Relaxed structures: Ti4MnBi2

Films of Ti4MnBi2 were cut with (100) or (101) faces. Each has the bulk's composition, and bare surfaces. The in-plane lattice was held at the bulk's, and all atoms relaxed.

Ti4MnBi2 (I4/mcm), spin-polarized, relaxed in PBEsol:
{"group": "I4/mcm", "cell": {"a": 10.388, "c": 4.94}, "sites": [["Bi", "8h", 0.1387, 0.3613, 0.5], ["Mn", "4a", 0, 0, 0.25], ["Ti", "16k", 0.0805, 0.1928, 0]]}

The (100) surface of Ti4MnBi2 (I4/mcm), 10.4 Å film, spin-polarized, relaxed in PBEsol:
28
Lattice="10.3884 0 0 0 4.9395 0 0 0 22.199" pbc="T T F"
Ti 5.997 0 6.694
Ti 4.391 2.47 6.694
Bi 8.779 0 6.853
Bi 1.609 2.47 6.853
Ti 3.12 0 7.659
Ti 7.268 2.47 7.659
Mn 5.194 1.235 8.539
Mn 5.194 3.705 8.539
Ti 7.213 0 9.38
Ti 3.176 2.47 9.38
Bi 1.378 0 9.889
Bi 9.011 2.47 9.889
Ti 4.333 0 10.499
Ti 6.056 2.47 10.499
Ti 9.527 0 11.7
Ti 0.862 2.47 11.7
Bi 6.572 0 12.31
Bi 3.816 2.47 12.31
Ti 2.019 0 12.819
Ti 8.37 2.47 12.819
Mn 0 1.235 13.66
Mn 0 3.705 13.66
Ti 8.314 0 14.54
Ti 2.074 2.47 14.54
Bi 3.585 0 15.346
Bi 6.803 2.47 15.346
Ti 0.803 0 15.505
Ti 9.585 2.47 15.505

The (101) surface of Ti4MnBi2 (I4/mcm), 8.9 Å film, spin-polarized, relaxed in PBEsol:
28
Lattice="7.7498 0 0 -0.7871 7.7097 0 0 0 21.2038" pbc="T T F"
Bi 4.852 4.8 6.737
Ti 0.903 1.49 6.807
Mn 6.944 0.984 7.276
Ti -0.616 6.389 7.431
Ti 4.525 2.022 7.457
Bi 2.075 7.261 7.515
Ti 6.907 3.334 8.146
Ti 4.753 7.155 8.622
Bi 1.928 3.388 8.793
Ti 0.428 0.8 9.507
Mn 5.88 1.739 9.514
Ti 4.623 3.977 9.665
Ti 3.541 1.192 10.061
Bi 6.953 5.757 10.193
Bi 3.037 6.217 11.01
Ti 7.236 3.073 11.143
Ti 6.154 0.288 11.538
Mn 4.898 2.526 11.689
Ti 2.599 3.465 11.697
Bi 1.1 0.877 12.41
Ti 5.237 4.82 12.581
Ti 3.87 0.931 13.057
Ti 6.252 2.243 13.747
Bi 0.165 4.713 13.689
Ti 2.856 5.585 13.772
Mn 3.833 3.28 13.928
Ti 2.124 2.774 14.397
Bi 5.138 7.175 14.467
